Fe2Ni6Cu (C2/m)

This crystal was derived from Fe2Pt6Cu (C2/m) by replacing Pt by Ni.

We optimised the atoms and lattice with plane-wave PBEsol in GPAW, keeping the symmetry. For comparison we relaxed it with the machine-learned potential MACE-MPA-0.

Computing times, on virtual CPUs of a shared Intel Xeon server
Method | k-points | One run
PBEsol (GPAW) | 9×9×4 | 5.3 min on 8 CPUs
MACE-MPA-0 | n/a | under 1 s on 1 CPU
One run is the wall time to compute the 9-atom cell from scratch, at fixed geometry with those k-points, plus any analysis of its bands, orbitals and charges, which differs between methods.

The density of states is a broadened average over interpolated bands, and can be 20% or more from the value at the Fermi level itself. The spins were started parallel, and another order may lie lower.

The crystal is monoclinic (C2/m). Its primitive cell in extended XYZ format, in Å:
9
Lattice="3.897 -1.7533 -0.0356 3.897 1.7533 -0.0356 -2.2062 0 7.0891" pbc="T T T"
Fe 0.848 0 5.461
Fe 4.74 0 1.557
Cu 0 0 0
Ni -0.726 0 2.377
Ni 6.314 0 4.641
Ni 1.622 0 3.133
Ni 3.966 0 3.885
Ni 2.364 0 0.772
Ni 3.224 0 6.246

Property | PBEsol | MACE-MPA-0
Formation energy (eV/atom) | −0.035 | −0.047
Spin moment per atom (μB) | 1.00 | n/a
Volume per atom (Å³) | 10.73 | 11.27
Bulk modulus (GPa) | n/a | 193
Density of states at E_F (states/eV per atom) | 0.89 | n/a

It has no band gap in PBEsol, and the states at the Fermi level are mainly Ni d.

At 0 K, MACE-MPA-0 finds no imaginary vibration in a supercell of 36 atoms.